Relaxed structures: La4GaSb

One point defect at a time was put into La4GaSb: Ga vacancy; La-on-Sb antisite. The perfect cell has 24 atoms. Its lattice was held, and the atoms relaxed.

La4GaSb (C2/c), relaxed in PBEsol:
{"group": "C2/c", "cell": {"a": 8.844, "b": 14.204, "c": 6.119, "beta": 112.05}, "sites": [["Ga", "4e", 0, 0.0005, 0.25], ["La", "8f", 0.1075, 0.1852, 0.5617], ["La", "8f", 0.1883, 0.4154, 0.8428], ["Sb", "4e", 0, 0.3811, 0.25]]}

La4GaSb (C2/c), relaxed in r2SCAN+D4:
{"group": "C2/c", "cell": {"a": 9.001, "b": 14.366, "c": 6.273, "beta": 112.84}, "sites": [["Ga", "4e", 0, 0.0003, 0.75], ["La", "8f", 0.1078, 0.185, 0.562], ["La", "8f", 0.1897, 0.4161, 0.8421], ["Sb", "4e", 0, 0.3812, 0.25]]}

A neutral Ga vacancy in La4GaSb (C2/c), 24-atom cell, relaxed in r2SCAN:
23
Lattice="-9.0393 0 0.0557 2.0903 -7.2093 5.7975 2.0903 7.2093 5.7975" pbc="T T T"
Ga -0.607 -0.002 1.456
Sb -5.127 1.695 1.484
La -3.631 -1.224 2.031
La -2.039 2.672 2.561
La -0.38 -2.683 3.286
La 1.251 1.207 3.812
Ga -1.749 -0.006 4.318
Sb -6.282 -1.684 4.42
La -0.375 -6.003 4.898
La -4.7 1.194 5.02
La 1.255 4.526 5.424
La -3.184 -2.665 5.509
La -1.616 2.722 6.14
La -6.125 -4.538 6.205
La 0.073 -1.233 6.687
La -4.533 5.986 6.734
Sb 1.483 1.717 7.254
La -6.147 -1.233 7.876
La -4.457 2.722 8.423
La -2.889 -2.665 9.055
La -1.373 1.194 9.544
Sb 0.209 -1.684 10.143
Ga -4.324 -0.006 10.246

A neutral Ga vacancy in La4GaSb (C2/c), 24-atom cell, relaxed in PBEsol:
23
Lattice="-8.8442 0 -0.0354 2.1029 -7.1021 5.6796 2.1029 7.1021 5.6796" pbc="T T T"
Ga -0.58 -0.027 1.415
Sb -5.002 1.669 1.398
La -3.553 -1.234 1.934
La -1.965 2.64 2.484
La -0.341 -2.654 3.219
La 1.266 1.215 3.726
Sb -6.136 -1.666 4.245
Ga -1.687 0.001 4.178
La -0.323 -5.887 4.785
La -4.619 1.207 4.807
La 1.284 4.448 5.291
La -3.088 -2.613 5.358
La -5.936 -4.462 5.992
La -1.552 2.643 5.976
La 0.111 -1.207 6.537
La -4.348 5.868 6.541
Sb 1.523 1.701 7.095
La -5.91 -1.207 7.617
La -4.246 2.643 8.179
La -2.71 -2.613 8.797
La -1.179 1.207 9.348
Sb 0.338 -1.666 9.909
Ga -4.111 0.001 9.977

A neutral Ga vacancy in La4GaSb (C2/c), 24-atom cell, relaxed in r2SCAN+D4:
23
Lattice="-9.0009 0 0.0401 2.0913 -7.1828 5.7716 2.0913 7.1828 5.7716" pbc="T T T"
Ga -0.602 -0.006 1.448
Sb -5.103 1.684 1.468
La -3.617 -1.232 2.018
La -2.027 2.666 2.545
La -0.37 -2.679 3.273
La 1.259 1.212 3.788
Ga -1.734 -0.004 4.29
Sb -6.249 -1.674 4.387
La -0.372 -5.97 4.879
La -4.673 1.199 4.998
La 1.257 4.504 5.395
La -3.161 -2.655 5.481
La -1.607 2.711 6.108
La -6.087 -4.517 6.162
La 0.082 -1.234 6.652
La -4.497 5.951 6.689
Sb 1.489 1.71 7.219
La -6.105 -1.234 7.827
La -4.416 2.711 8.371
La -2.862 -2.655 8.998
La -1.35 1.199 9.481
Sb 0.226 -1.674 10.092
Ga -4.289 -0.004 10.189

A neutral La-on-Sb antisite in La4GaSb (C2/c), 24-atom cell, relaxed in r2SCAN:
24
Lattice="-9.0393 0 0.0557 2.0903 -7.2093 5.7975 2.0903 7.2093 5.7975" pbc="T T T"
La -6.637 -1.1 1.031
Ga -0.607 -0.048 1.456
La -3.617 -1.1 1.938
La -1.893 2.645 2.635
La -0.427 -2.678 3.246
La 1.116 1.157 3.87
Sb -6.371 -1.752 4.385
Ga -1.816 -0.01 4.395
La -4.803 1.124 4.934
La -3.235 -2.585 5.36
La 1.302 4.532 5.464
La -6.271 -4.564 6.131
La -1.555 2.652 6.246
La -0.034 -1.289 6.781
La -3.037 -5.108 7.282
Ga -3.037 -0.022 7.282
Sb 1.483 1.64 7.254
La -6.039 -1.289 7.783
La -4.519 2.652 8.317
La -2.838 -2.585 9.203
La -1.27 1.124 9.629
Sb 0.297 -1.752 10.178
Ga -4.258 -0.01 10.169
La 1.85 1.157 10.637

A neutral La-on-Sb antisite in La4GaSb (C2/c), 24-atom cell, relaxed in PBEsol:
24
Lattice="-8.8442 0 -0.0354 2.1029 -7.1021 5.6796 2.1029 7.1021 5.6796" pbc="T T T"
La -6.474 -1.138 0.9
Ga -0.58 -0.056 1.415
La -3.53 -1.138 1.895
La -1.856 2.625 2.51
La -0.378 -2.654 3.159
La 1.166 1.166 3.767
Sb -6.166 -1.717 4.218
Ga -1.738 0.011 4.257
La -0.223 -5.936 4.744
La -4.691 1.149 4.804
La -3.095 -2.564 5.215
La 1.321 4.448 5.351
La -6.045 -4.477 5.966
La -1.475 2.619 6.053
La 0.058 -1.266 6.58
La -2.899 -5.099 7.077
Ga -2.899 -0.03 7.077
Sb 1.523 1.62 7.095
La -5.856 -1.266 7.575
La -4.323 2.619 8.102
La -2.703 -2.564 8.94
La -1.107 1.149 9.351
Sb 0.368 -1.717 9.937
Ga -4.06 0.011 9.898

A neutral La-on-Sb antisite in La4GaSb (C2/c), 24-atom cell, relaxed in r2SCAN+D4:
24
Lattice="-9.0009 0 0.0401 2.0913 -7.1828 5.7716 2.0913 7.1828 5.7716" pbc="T T T"
La -6.601 -1.104 1.005
Ga -0.602 -0.049 1.448
La -3.605 -1.104 1.931
La -1.886 2.641 2.61
La -0.417 -2.673 3.228
La 1.126 1.163 3.846
Sb -6.329 -1.743 4.351
Ga -1.799 -0.006 4.367
La -4.781 1.129 4.908
La -3.203 -2.584 5.329
La 1.304 4.509 5.439
La -6.228 -4.542 6.097
La -1.539 2.646 6.211
La -0.017 -1.291 6.738
La -3.011 -5.098 7.24
Ga -3.011 -0.024 7.24
Sb 1.489 1.632 7.219
La -6.006 -1.291 7.741
La -4.484 2.646 8.268
La -2.82 -2.584 9.15
La -1.242 1.129 9.571
Sb 0.306 -1.743 10.128
Ga -4.224 -0.006 10.112
La 1.851 1.163 10.593
